Relaxed structures: FeSi

In FeSi, one Si atom in 16 was replaced by Ge, As or Sn. All runs used one cell of 32 atoms, in which the atoms and the lattice relaxed.

FeSi (P213), relaxed in PBE (GPAW):
{"group": "P2_13", "cell": {"a": 4.464}, "sites": [["Fe", "4a", 0.1365, 0.1365, 0.1365], ["Si", "4a", 0.1592, 0.3408, 0.6592]]}

Ge substituting for Si in FeSi (P213), 1 in 16, relaxed in PBE (GPAW):
{"group": "R3", "cell": {"a": 12.65, "c": 7.765}, "sites": [["Fe", "3a", 0, 0, 0.3909], ["Fe", "9b", 0.0455, 0.206, 0.2061], ["Fe", "9b", 0.046, 0.7053, 0.2043], ["Fe", "9b", 0.1302, 0.0072, 0.868], ["Fe", "9b", 0.1586, 0.4542, 0.205], ["Fe", "9b", 0.1665, 0.8325, 0.719], ["Ge", "3a", 0, 0, 0.0908], ["Si", "9b", 0.0227, 0.8862, 0.6359], ["Si", "9b", 0.0231, 0.3864, 0.6371], ["Si", "9b", 0.0311, 0.8097, 0.9678], ["Si", "9b", 0.1666, 0.3335, 0.4243], ["Si", "9b", 0.1892, 0.7203, 0.9719]]}

Ge substituting for Si in FeSi (P213), 1 in 16, relaxed in r2SCAN (VASP):
{"group": "R3", "cell": {"a": 12.485, "c": 7.662}, "sites": [["Fe", "3a", 0, 0, 0.3912], ["Fe", "9b", 0.0456, 0.2058, 0.2059], ["Fe", "9b", 0.0461, 0.7051, 0.2041], ["Fe", "9b", 0.1303, 0.0075, 0.868], ["Fe", "9b", 0.1582, 0.4541, 0.2049], ["Fe", "9b", 0.1665, 0.8325, 0.7195], ["Ge", "3a", 0, 0, 0.091], ["Si", "9b", 0.0225, 0.8861, 0.6358], ["Si", "9b", 0.023, 0.3864, 0.637], ["Si", "9b", 0.0313, 0.8098, 0.9675], ["Si", "9b", 0.1666, 0.3335, 0.4246], ["Si", "9b", 0.1889, 0.7202, 0.972]]}

As substituting for Si in FeSi (P213), 1 in 16, spin-polarized, relaxed in PBE (GPAW):
{"group": "R3", "cell": {"a": 12.666, "c": 7.754}, "sites": [["As", "3a", 0, 0, 0.5888], ["Fe", "3a", 0, 0, 0.8867], ["Fe", "9b", 0.0452, 0.2052, 0.7053], ["Fe", "9b", 0.0471, 0.7059, 0.7042], ["Fe", "9b", 0.1292, 0.0066, 0.37], ["Fe", "9b", 0.1584, 0.4545, 0.7057], ["Fe", "9b", 0.1664, 0.8321, 0.2195], ["Si", "9b", 0.0002, 0.4995, 0.5911], ["Si", "9b", 0.0227, 0.8859, 0.1357], ["Si", "9b", 0.0229, 0.3862, 0.1368], ["Si", "9b", 0.0313, 0.8078, 0.4661], ["Si", "9b", 0.188, 0.721, 0.4737]]}

Sn substituting for Si in FeSi (P213), 1 in 16, spin-polarized, relaxed in PBE (GPAW):
{"group": "R3", "cell": {"a": 12.753, "c": 7.881}, "sites": [["Fe", "3a", 0, 0, 0.6554], ["Fe", "9b", 0.047, 0.7056, 0.4524], ["Fe", "9b", 0.0471, 0.21, 0.4596], ["Fe", "9b", 0.1353, 0.009, 0.1078], ["Fe", "9b", 0.1556, 0.4532, 0.4552], ["Fe", "9b", 0.1663, 0.8315, 0.9701], ["Si", "9b", 0.019, 0.8826, 0.8845], ["Si", "9b", 0.0223, 0.3863, 0.8878], ["Si", "9b", 0.0343, 0.8111, 0.2138], ["Si", "9b", 0.1644, 0.831, 0.6781], ["Si", "9b", 0.1872, 0.7199, 0.2244], ["Sn", "3a", 0, 0, 0.3432]]}

Sn substituting for Si in FeSi (P213), 1 in 16, spin-polarized, relaxed in r2SCAN (VASP):
{"group": "R3", "cell": {"a": 12.671, "c": 7.799}, "sites": [["Fe", "3a", 0, 0, 0.402], ["Fe", "9b", 0.0449, 0.2107, 0.2148], ["Fe", "9b", 0.0489, 0.7059, 0.2046], ["Fe", "9b", 0.1327, 0.005, 0.8535], ["Fe", "9b", 0.1504, 0.4525, 0.2029], ["Fe", "9b", 0.1668, 0.8324, 0.7217], ["Si", "9b", 0.015, 0.8824, 0.6281], ["Si", "9b", 0.0254, 0.3882, 0.6378], ["Si", "9b", 0.035, 0.8095, 0.9656], ["Si", "9b", 0.1636, 0.8259, 0.4308], ["Si", "9b", 0.1851, 0.7162, 0.9759], ["Sn", "3a", 0, 0, 0.0911]]}
